Tetragonal CsInS2 from first principles

This crystal was derived from TlInSe2 (I4/mcm) by replacing Se by S, then replacing Tl by Cs.

Method
r2SCAN: meta-GGA DFT (our DFT code), gave the structure
G0W0@PBEsol: many-body GW (VASP), at the r2SCAN geometry
PBEsol: plane-wave DFT (our DFT code), relaxed for itself

Computing times, on virtual CPUs of a shared Intel Xeon (Granite Rapids) server
Method | k-points | One run
r2SCAN (our DFT code) | 5×5×5 | 84 s on 1 CPU
PBEsol (our DFT code) | 5×5×5 | 34 s on 1 CPU
r2SCAN (our DFT code, second run) | 5×5×5 | 46 s on 1 CPU
HSE06@PBE (GPAW) | 3×3×3 | not given
G0W0@PBEsol (VASP) | 2×2×2 | not given
One run is the wall time to compute the 8-atom cell from scratch, at fixed geometry with those k-points, plus any analysis of its bands, orbitals and charges, which differs between methods.

The G0W0@PBEsol gap is rough, as its k-mesh is coarse. The formation energy's elemental references include the S8 molecule.

Structure
data_CsInS2
_symmetry_space_group_name_H-M 'I4/mcm'
_symmetry_Int_Tables_number 140
_cell_length_a 8.407
_cell_length_b 8.407
_cell_length_c 6.945
_cell_angle_alpha 90
_cell_angle_beta 90
_cell_angle_gamma 90
loop_
_atom_site_label
_atom_site_fract_x
_atom_site_fract_y
_atom_site_fract_z
S1 0.1526 0.3474 0
In1 0 0.5 0.25
Cs1 0 0 0.25

In has 4 S at 2.51 Å.

Properties
Property | Method and value
Band gap (eV) | r2SCAN gives 2.66, G0W0@PBEsol gives 3.44, PBEsol gives 2.12
Formation energy (eV/atom) | r2SCAN gives −1.153, PBEsol gives −0.952
Volume per atom (Å³) | r2SCAN gives 30.68, PBEsol gives 29.25
Mean static permittivity | r2SCAN gives 7.6, PBEsol gives 8.3
Bulk modulus (GPa) | PBEsol gives 24
Harmonic-mean electron mass (m_e) | r2SCAN gives 0.325, PBEsol gives 0.288

In r2SCAN the gap is direct; the valence edge is mainly S p; the conduction edge is mainly S p, In s and S s.

Stability
At 0 K, r2SCAN finds no imaginary vibration at the zone centre.